ZnBi2SnO6 (R3)

The starting structure is that of BiFeO3 (R3c), with Fe replaced by equal parts of Zn and Sn in one ordered arrangement.

The geometry is from PBEsol (VASP, 520 eV cutoff) under symmetry constraints. Single-point runs followed with the hybrid HSE06@PBE (GPAW) and r2SCAN (VASP). Values from the machine-learned potential MACE-MPA-0 follow a separate relaxation.

Computing times, on virtual CPUs of a shared server
Method | k-points | One run
PBEsol (VASP) | 5×5×5 | not given
r2SCAN (VASP) | 5×5×5 | not given
HSE06@PBE (GPAW) | 3×3×3 | 2.7 min on 4 CPUs
MACE-MPA-0 | n/a | under 1 s on 1 CPU
One run is the wall time to compute the 10-atom cell from scratch, at fixed geometry with those k-points, plus any analysis of its bands, orbitals and charges, which differs between methods.

The HSE06@PBE k-mesh misses a band edge, which was reached by a step of 0.31 eV along the PBEsol bands. Spin-orbit coupling is left out of the properties listed below, though the crystal holds Bi.

data_ZnBi2SnO6
_symmetry_space_group_name_H-M 'R3'
_symmetry_Int_Tables_number 146
_cell_length_a 5.712
_cell_length_b 5.712
_cell_length_c 14.208
_cell_angle_alpha 90
_cell_angle_beta 90
_cell_angle_gamma 120
loop_
_atom_site_label
_atom_site_fract_x
_atom_site_fract_y
_atom_site_fract_z
O1 0.3542 0.2607 0.2154
O2 0.0308 0.4274 0.0491
Zn1 0 0 0.7721
Sn1 0 0 0.2816
Bi1 0 0 0.5007
Bi2 0 0 0.9981

Zn has 6 O at 2.03 to 2.25 Å; Sn has 6 O at 2.04 to 2.13 Å; Bi has 6 O at 2.31 to 2.48 Å.

At 0 K, PBEsol finds no imaginary vibration at the zone centre.

Property | Method and value
Band gap (eV) | PBEsol gives 3.02, HSE06@PBE gives 4.31, r2SCAN gives 3.47
Formation energy (eV/atom) | PBEsol gives −1.449, MACE-MPA-0 gives −1.516
Volume per atom (Å³) | PBEsol gives 13.38, MACE-MPA-0 gives 14.02
Mean static permittivity | PBEsol gives 33.6
Bulk modulus (GPa) | PBEsol gives 103, MACE-MPA-0 gives 79
Harmonic-mean electron mass (m_e) | PBEsol gives 1.070

In PBEsol the gap is indirect; the valence edge is mainly O p; the conduction edge is mainly Bi p and O p.